Relaxed structures: MgZnSe2

Films of MgZnSe2 with (11-20) faces were cut to different thicknesses. Each has the bulk's composition, and bare surfaces. Indices refer to the conventional cell of the ordered crystal (R3m). On the cubic axes of the simpler crystal in which Mg and Zn aren't told apart, (11-20) is of the type {110}. The in-plane lattice was held at the bulk's, and all atoms relaxed.

The (11-20) surface of MgZnSe2 (R3m), 4.1 Å film, relaxed in PBEsol (VASP):
8
Lattice="7.1137 0 0 -2.3445 6.6736 0 0 0 15.0419" pbc="T T F"
Se 3.8 2.462 6.231
Se -0.975 5.595 6.417
Zn 5.761 3.361 7.22
Mg 3.317 0.261 7.322
Mg 2.145 3.597 7.719
Zn 6.933 0.025 7.822
Se 0.197 2.258 8.625
Se 2.628 5.799 8.811

The (11-20) surface of MgZnSe2 (R3m), 6.1 Å film, relaxed in PBEsol (VASP):
12
Lattice="7.1137 0 0 -2.3445 6.6736 0 0 0 17.0838" pbc="T T F"
Se 3.631 2.543 6.301
Se -1.2 5.781 6.409
Mg 3.429 0.097 6.794
Zn 5.706 3.473 6.974
Se 0.09 2.373 8.542
Mg 2.553 3.226 8.542
Se 2.611 5.785 8.542
Zn -2.135 6.538 8.542
Zn 5.706 3.473 10.11
Mg 3.429 0.097 10.29
Se -1.2 5.781 10.675
Se 3.631 2.543 10.783

The (11-20) surface of MgZnSe2 (R3m), 8.2 Å film, relaxed in PBEsol (VASP):
16
Lattice="7.1137 0 0 -2.3445 6.6736 0 0 0 19.1258" pbc="T T F"
Se 3.661 2.533 6.203
Se -1.216 5.773 6.43
Mg 3.355 0.16 6.956
Zn 5.67 3.475 7.049
Mg 2.492 3.29 8.324
Zn -2.23 6.586 8.466
Se 0.068 2.401 8.584
Se 2.55 5.814 8.661
Se 3.722 2.477 10.465
Se -1.104 5.738 10.542
Zn -1.058 3.249 10.659
Mg 1.319 6.627 10.801
Zn 6.842 0.138 12.077
Mg 2.183 3.497 12.169
Se -0.044 2.436 12.696
Se 2.489 5.869 12.923
